Relaxed structures: IrCu2Al3

One point defect at a time was put into IrCu2Al3: Cu vacancy; Al-on-Cu antisite. The perfect cell has 24 atoms. Its lattice was held, and the atoms relaxed.

A neutral Cu vacancy in IrCu2Al3 (P4/mmm), 24-atom cell, relaxed in r2SCAN:
{"group": "I4mm", "cell": {"a": 6.001, "c": 17.453}, "sites": [["Al", "8c", 0.242, 0.242, 0.2522], ["Al", "8c", 0.2444, 0.2444, 0.4132], ["Al", "8c", 0.2491, 0.2491, 0.5847], ["Cu", "2a", 0, 0, 0.1665], ["Cu", "2a", 0, 0, 0.6722], ["Cu", "2a", 0, 0, 0.8309], ["Cu", "4b", 0, 0.5, 0.1692], ["Cu", "4b", 0, 0.5, 0.3316], ["Ir", "2a", 0, 0, 0.5012], ["Ir", "2a", 0, 0, 0.9989], ["Ir", "4b", 0, 0.5, 0.4986]]}

A neutral Cu vacancy in IrCu2Al3 (P4/mmm), 24-atom cell, relaxed in PBEsol:
{"group": "I4mm", "cell": {"a": 6.013, "c": 17.335}, "sites": [["Al", "8c", 0.2416, 0.2416, 0.2522], ["Al", "8c", 0.2439, 0.2439, 0.4129], ["Al", "8c", 0.2492, 0.2492, 0.5848], ["Cu", "2a", 0, 0, 0.1659], ["Cu", "2a", 0, 0, 0.6723], ["Cu", "2a", 0, 0, 0.8314], ["Cu", "4b", 0, 0.5, 0.1689], ["Cu", "4b", 0, 0.5, 0.3318], ["Ir", "2a", 0, 0, 0.5016], ["Ir", "2a", 0, 0, 0.9988], ["Ir", "4b", 0, 0.5, 0.4987]]}

A neutral Cu vacancy in IrCu2Al3 (P4/mmm), 24-atom cell, relaxed in r2SCAN+SOC:
{"group": "I4mm", "cell": {"a": 6.002, "c": 17.438}, "sites": [["Al", "8c", 0.2422, 0.2422, 0.2521], ["Al", "8c", 0.2443, 0.2443, 0.4131], ["Al", "8c", 0.2491, 0.2491, 0.5848], ["Cu", "2a", 0, 0, 0.1664], ["Cu", "2a", 0, 0, 0.6721], ["Cu", "2a", 0, 0, 0.8311], ["Cu", "4b", 0, 0.5, 0.1691], ["Cu", "4b", 0, 0.5, 0.3316], ["Ir", "2a", 0, 0, 0.5013], ["Ir", "2a", 0, 0, 0.999], ["Ir", "4b", 0, 0.5, 0.4986]]}

A neutral Al-on-Cu antisite in IrCu2Al3 (P4/mmm), 24-atom cell, relaxed in r2SCAN:
24
Lattice="0 6.0009 0 -6.0009 0 0 3.0005 3.0005 8.7266" pbc="T T T"
Cu -1.664 1.623 1.412
Cu -1.388 4.379 1.354
Cu -4.633 4.655 1.412
Al -4.413 1.403 1.502
Al -0.042 3.033 2.911
Al -2.98 3.114 2.916
Al -2.899 5.89 2.917
Al -0.123 5.971 2.916
Ir -4.497 1.487 4.211
Ir -1.524 1.514 4.389
Ir 1.477 4.515 4.389
Ir -1.497 4.489 4.486
Al 0.056 2.935 5.87
Al -3.082 3.007 5.87
Al -3.008 5.999 5.868
Al -0.016 6.073 5.87
Cu 1.367 4.62 7.341
Cu 1.603 7.389 7.347
Cu -1.629 7.625 7.341
Cu -1.393 4.384 7.359
Al 2.854 3.097 8.713
Al -2.925 5.916 8.715
Al -0.106 6.138 8.713
Al 0.114 8.878 8.712

A neutral Al-on-Cu antisite in IrCu2Al3 (P4/mmm), 24-atom cell, relaxed in PBEsol:
24
Lattice="0 6.0133 0 -6.0133 0 0 3.0067 3.0067 8.6677" pbc="T T T"
Cu -1.376 4.374 1.347
Cu -1.679 1.64 1.402
Cu -4.656 4.676 1.402
Al -4.412 1.396 1.49
Al -0.035 3.032 2.891
Al -2.992 3.126 2.895
Al -2.9 5.897 2.894
Al -0.129 5.989 2.895
Ir -4.502 1.486 4.189
Ir -1.532 1.52 4.36
Ir 1.477 4.529 4.36
Ir -1.495 4.493 4.454
Al 0.062 2.935 5.832
Al -3.093 3.021 5.832
Al -3.005 6.002 5.831
Al -0.024 6.091 5.832
Cu -1.381 4.378 7.306
Cu 1.353 4.642 7.292
Cu 1.618 7.392 7.292
Cu -1.645 7.657 7.292
Al 2.847 3.113 8.654
Al -2.921 5.918 8.653
Al -0.116 6.164 8.654
Al 0.126 8.885 8.656

A neutral Al-on-Cu antisite in IrCu2Al3 (P4/mmm), 24-atom cell, relaxed in r2SCAN+SOC:
24
Lattice="0 6.0016 0 -6.0016 0 0 3.0008 3.0008 8.7192" pbc="T T T"
Cu -1.663 1.623 1.413
Cu -1.388 4.379 1.353
Cu -4.633 4.655 1.413
Al -4.413 1.403 1.501
Al -0.042 3.033 2.908
Al -2.981 3.115 2.913
Al -2.9 5.891 2.914
Al -0.124 5.972 2.913
Ir -4.497 1.487 4.208
Ir -1.525 1.514 4.385
Ir 1.477 4.516 4.385
Ir -1.497 4.489 4.481
Al 0.057 2.935 5.866
Al -3.083 3.008 5.866
Al -3.007 5.999 5.863
Al -0.017 6.074 5.866
Cu 1.367 4.621 7.333
Cu 1.603 7.39 7.34
Cu -1.629 7.626 7.333
Cu -1.393 4.384 7.351
Al 2.854 3.097 8.706
Al -2.925 5.916 8.707
Al -0.106 6.139 8.706
Al 0.114 8.879 8.705
